Relaxed structures: TlBiS2

In TlBiS2, every S atom was replaced by Se or Te. Each began in the structure of TlBiS2, and the atoms and the lattice relaxed within its symmetry.

TlBiS2 (R-3m), relaxed in PBEsol (CP2K):
{"group": "R-3m", "cell": {"a": 4.111, "c": 21.757}, "sites": [["Bi", "3a", 0, 0, 0], ["S", "6c", 0, 0, 0.2608], ["Tl", "3b", 0, 0, 0.5]]}

TlBiSe2 (R-3m), relaxed in r2SCAN (VASP):
{"group": "R-3m", "cell": {"a": 4.277, "c": 22.846}, "sites": [["Bi", "3a", 0, 0, 0], ["Se", "6c", 0, 0, 0.2612], ["Tl", "3b", 0, 0, 0.5]]}

TlBiSe2 (R-3m), relaxed in PBEsol (CP2K):
{"group": "R-3m", "cell": {"a": 4.268, "c": 22.242}, "sites": [["Bi", "3a", 0, 0, 0], ["Se", "6c", 0, 0, 0.2585], ["Tl", "3b", 0, 0, 0.5]]}

TlBiTe2 (R-3m), relaxed in r2SCAN (VASP):
{"group": "R-3m", "cell": {"a": 4.555, "c": 23.829}, "sites": [["Bi", "3a", 0, 0, 0], ["Te", "6c", 0, 0, 0.2591], ["Tl", "3b", 0, 0, 0.5]]}

TlBiTe2 (R-3m), relaxed in PBEsol (CP2K):
{"group": "R-3m", "cell": {"a": 4.535, "c": 23.203}, "sites": [["Bi", "3a", 0, 0, 0], ["Te", "6c", 0, 0, 0.2564], ["Tl", "3b", 0, 0, 0.5]]}

TlBiSe2 (R-3m), held on the lattice of TlBiS2, relaxed in r2SCAN (VASP):
{"group": "R-3m", "cell": {"a": 4.121, "c": 22.272}, "sites": [["Bi", "3a", 0, 0, 0], ["Se", "6c", 0, 0, 0.2582], ["Tl", "3b", 0, 0, 0.5]]}

TlBiSe2 (R-3m), held on the lattice of TlBiS2, relaxed in PBEsol (CP2K):
{"group": "R-3m", "cell": {"a": 4.11, "c": 21.754}, "sites": [["Bi", "3a", 0, 0, 0], ["Se", "6c", 0, 0, 0.2555], ["Tl", "3b", 0, 0, 0.5]]}
